Crystal record: Na2GeMoN4 (I-4)

The starting structure is a calculated one from the Alexandria database (agm004785436).

HSE06: hybrid DFT (our DFT code), gave the structure
r2SCAN: meta-GGA DFT (our DFT code), relaxed for itself
mBJ+SOC: DFT with a model potential (VASP), at the HSE06 geometry

Computing times, on virtual CPUs of a shared AMD EPYC server
Method | k-points | One run
HSE06 (our DFT code) | 7×7×7 | 64 s on 4 CPUs
r2SCAN (our DFT code) | 7×7×7 | 47 s on 1 CPU
r2SCAN-L (VASP) | 7×7×7 | not given
mBJ+SOC (VASP) | 7×7×7 | not given
DD-RSH-CAM (VASP) | 4×4×4 | not given
RPA@r2SCAN (VASP) | n/a | not given
One run is the wall time to compute the 8-atom cell from scratch, at fixed geometry with those k-points, plus any analysis of its bands, orbitals and charges, which differs between methods. One run of DD-RSH-CAM (VASP) leaves out the run for its permittivity. The RPA's time for a cell covers about twenty starts of its program, on the primitive cell and several k-meshes, which count as one run.

The crystal is tetragonal (I-4). Its primitive cell in fractional coordinates:
a, b, c = 5.552, 5.552, 5.552 Å; α, β, γ = 123.82°, 123.82°, 83.49°
N 0.4775 0.875 0.1002
N 0.125 0.2252 0.6025
N 0.7748 0.3773 0.8998
N 0.6227 0.5225 0.3975
Na 0 0 0
Na 0.25 0.75 0.5
Ge 0.5 0.5 0
Mo 0.75 0.25 0.5

Na has 4 N at 2.47 to 2.49 Å; Ge has 4 N at 1.84 Å; Mo has 4 N at 1.84 Å.

Property | Method and value
Band gap (eV) | HSE06 gives 2.93, r2SCAN gives 2.06, mBJ+SOC gives 2.45
Formation energy (eV/atom) | HSE06 gives −0.311, r2SCAN gives −0.455
Volume per atom (Å³) | HSE06 gives 14.15, r2SCAN gives 14.14
Bulk modulus (GPa) | HSE06 gives 81, r2SCAN gives 81
Harmonic-mean electron mass (m_e) | HSE06 gives 0.668, r2SCAN gives 0.682, mBJ+SOC gives 0.759
Harmonic-mean hole mass (m_e) | HSE06 gives 2.04, r2SCAN gives 1.96

In HSE06 the gap is indirect. Local-orbital LDA in the program CP2K disagrees on the formation energy, giving −0.613 eV/atom. AFQMC in our DFT code has no result, as its inner shells' bands lie among the outer ones, which alone are walked.

At 0 K, PBEsol in our DFT code finds no imaginary vibration at the zone centre. The RPA's numerical error is about 5 meV per atom in a crystal with a clear gap and 15 in one without, or at times three times that, so it doesn't resolve smaller differences. In RPA@r2SCAN (VASP), at the HSE06 geometry, this crystal's formation energy from the elements is −0.301 eV/atom.